Relaxed structures: BeZn3SeTe3

In BeZn3SeTe3, every Zn atom was replaced by Mg, Cd or Hg. Each began in the structure of BeZn3SeTe3, and the atoms and the lattice relaxed within its symmetry.

BeZn3SeTe3 (Amm2), relaxed in PBEsol (VASP):
{"group": "Amm2", "cell": {"a": 4.135, "b": 8.27, "c": 11.705}, "sites": [["Be", "2b", 0.5, 0, 0.2501], ["Se", "2a", 0, 0, 0.6256], ["Te", "2a", 0, 0, 0.135], ["Te", "4e", 0.5, 0.2396, 0.3693], ["Zn", "2b", 0.5, 0, 0.7416], ["Zn", "4d", 0, 0.2415, 0.5046]]}

BeZn3SeTe3 (Amm2), relaxed in HSE06 (VASP):
{"group": "Amm2", "cell": {"a": 4.167, "b": 8.343, "c": 11.846}, "sites": [["Be", "2b", 0.5, 0, 0.2505], ["Se", "2a", 0, 0, 0.6256], ["Te", "2a", 0, 0, 0.1357], ["Te", "4e", 0.5, 0.2387, 0.3688], ["Zn", "2b", 0.5, 0, 0.7414], ["Zn", "4d", 0, 0.2413, 0.5046]]}

BeMg3SeTe3 (Amm2), relaxed in r2SCAN (VASP):
{"group": "Amm2", "cell": {"a": 4.303, "b": 8.688, "c": 12.375}, "sites": [["Be", "2b", 0.5, 0, 0.2517], ["Mg", "2b", 0.5, 0, 0.7399], ["Mg", "4d", 0, 0.2395, 0.5058], ["Se", "2a", 0, 0, 0.626], ["Te", "2a", 0, 0, 0.1404], ["Te", "4e", 0.5, 0.2336, 0.3652]]}

BeMg3SeTe3 (Amm2), relaxed in HSE06 (VASP):
{"group": "Amm2", "cell": {"a": 4.29, "b": 8.672, "c": 12.383}, "sites": [["Be", "2b", 0.5, 0, 0.2516], ["Mg", "2b", 0.5, 0, 0.7402], ["Mg", "4d", 0, 0.2399, 0.5058], ["Se", "2a", 0, 0, 0.6258], ["Te", "2a", 0, 0, 0.1413], ["Te", "4e", 0.5, 0.2327, 0.3648]]}

BeCd3SeTe3 (Amm2), relaxed in PBEsol (VASP):
{"group": "Amm2", "cell": {"a": 4.34, "b": 8.731, "c": 12.423}, "sites": [["Be", "2b", 0.5, 0, 0.2507], ["Cd", "2b", 0.5, 0, 0.744], ["Cd", "4d", 0, 0.2461, 0.5044], ["Se", "2a", 0, 0, 0.6251], ["Te", "2a", 0, 0, 0.1443], ["Te", "4e", 0.5, 0.2293, 0.3635]]}

BeHg3SeTe3 (Amm2), relaxed in HSE06 (VASP):
{"group": "Amm2", "cell": {"a": 4.403, "b": 8.78, "c": 12.505}, "sites": [["Be", "2b", 0.5, 0, 0.2499], ["Hg", "2b", 0.5, 0, 0.7464], ["Hg", "4d", 0, 0.2484, 0.5032], ["Se", "2a", 0, 0, 0.6261], ["Te", "2a", 0, 0, 0.1443], ["Te", "4e", 0.5, 0.2275, 0.3635]]}

BeCd3SeTe3 (Amm2), held on the lattice of BeZn3SeTe3, relaxed in PBEsol (VASP):
{"group": "Amm2", "cell": {"a": 4.135, "b": 8.27, "c": 11.704}, "sites": [["Be", "2b", 0.5, 0, 0.2633], ["Cd", "2b", 0.5, 0, 0.7279], ["Cd", "4d", 0, 0.2304, 0.0054], ["Se", "2a", 0, 0, 0.6071], ["Te", "2a", 0, 0, 0.163], ["Te", "4e", 0.5, 0.2413, 0.3639]]}

BeCd3SeTe3 (Amm2), held on the lattice of BeZn3SeTe3, relaxed in r2SCAN (VASP):
{"group": "Amm2", "cell": {"a": 4.164, "b": 8.329, "c": 11.787}, "sites": [["Be", "2b", 0.5, 0, 0.2544], ["Cd", "2b", 0.5, 0, 0.738], ["Cd", "4d", 0, 0.2419, 0.0047], ["Se", "2a", 0, 0, 0.6177], ["Te", "2a", 0, 0, 0.1534], ["Te", "4e", 0.5, 0.2328, 0.3636]]}

BeCd3SeTe3 (Amm2), held on the lattice of BeZn3SeTe3, relaxed in HSE06 (VASP):
{"group": "Amm2", "cell": {"a": 4.168, "b": 8.344, "c": 11.847}, "sites": [["Be", "2b", 0.5, 0, 0.2501], ["Cd", "2b", 0.5, 0, 0.7433], ["Cd", "4d", 0, 0.2477, 0.0044], ["Se", "2a", 0, 0, 0.6229], ["Te", "2a", 0, 0, 0.149], ["Te", "4e", 0.5, 0.2282, 0.363]]}
